Relaxed structures: Ti4VCrC4

In Ti4VCrC4, one C atom in 12 (next to 2 Cr, 3 Ti and 1 V) was replaced by B or S. All runs used one cell of 30 atoms, in which the atoms and the lattice relaxed.

Ti4VCrC4 (P-1), relaxed in LDA:
{"group": "P-1", "cell": {"a": 2.962, "b": 5.133, "c": 7.193, "alpha": 96.81, "beta": 101.8, "gamma": 90.03}, "sites": [["C", "2i", 0.082, 0.6922, 0.1647], ["C", "2i", 0.4171, 0.8044, 0.8334], ["Cr", "1e", 0.5, 0.5, 0], ["Ti", "2i", 0.1613, 0.3879, 0.3242], ["Ti", "2i", 0.3397, 0.1143, 0.6777], ["V", "1a", 0, 0, 0]]}

B substituting for C (next to 2 Cr, 3 Ti and 1 V) in Ti4VCrC4 (P-1), 1 in 12, relaxed in LDA:
30
Lattice="0.6347 2.9673 -5.1012 -7.0587 -1.4791 -0.0045 -0.6416 5.9399 5.1034" pbc="T T T"
B -0.706 2.965 -3.522
Ti -4.41 1.491 -3.123
Cr -6.739 2.994 -2.54
Ti -2.032 5.935 -1.984
Ti -2.09 2.971 -1.944
C -5.713 1.492 -1.57
C -5.702 4.46 -1.567
C -1.051 1.485 -1.003
C -1.051 4.454 -0.999
C -1.049 7.42 -1.002
Ti -4.716 0.014 -0.582
Ti -4.72 2.975 -0.58
Ti -4.706 5.937 -0.577
V -0.005 2.968 -0.002
V -7.058 4.461 -0.001
Ti -2.375 1.518 0.559
Ti -2.338 4.454 0.584
Ti -2.376 7.386 0.553
C -6.018 0.007 0.993
C -6.012 2.976 0.997
C -6.015 5.943 0.995
C -1.354 2.97 1.57
C -1.354 5.939 1.571
Ti -5.032 1.492 1.977
Ti -5.014 4.459 1.978
Cr -7.373 2.977 2.55
Cr -7.373 5.922 2.559
Ti -2.669 5.938 3.119
C -6.328 4.458 3.534
V -7.682 4.459 5.067

S substituting for C (next to 2 Cr, 3 Ti and 1 V) in Ti4VCrC4 (P-1), 1 in 12, relaxed in LDA:
30
Lattice="0.6128 2.9841 -5.1448 -7.0477 -1.3911 0.0225 -0.7547 6.0372 5.1674" pbc="T T T"
S -0.735 2.967 -3.543
Ti -4.476 1.627 -3.119
Cr -6.771 3.269 -2.462
Ti -2.124 5.983 -1.993
Ti -2.191 2.99 -1.875
C -5.746 1.627 -1.539
C -5.745 4.655 -1.524
C -1.09 1.466 -1.018
C -1.121 4.511 -0.986
C -1.16 7.489 -1.018
Ti -4.708 0.167 -0.548
Ti -4.768 3.128 -0.543
Ti -4.8 6.131 -0.525
V -7.089 1.625 0.031
V -7.13 4.615 0.032
Ti -2.444 1.604 0.518
Ti -2.51 7.372 0.518
Ti -2.405 4.492 0.6
C -6.016 0.156 1.027
C -6.068 3.14 1.043
C -6.117 6.129 1.048
C -1.408 3.026 1.597
C -1.45 5.981 1.606
Ti -5.068 1.657 2.026
Ti -5.094 4.648 2.022
Cr -7.444 3.132 2.617
Cr -7.464 5.973 2.699
Ti -2.805 5.991 3.148
C -6.355 4.628 3.609
V -7.748 4.644 5.037
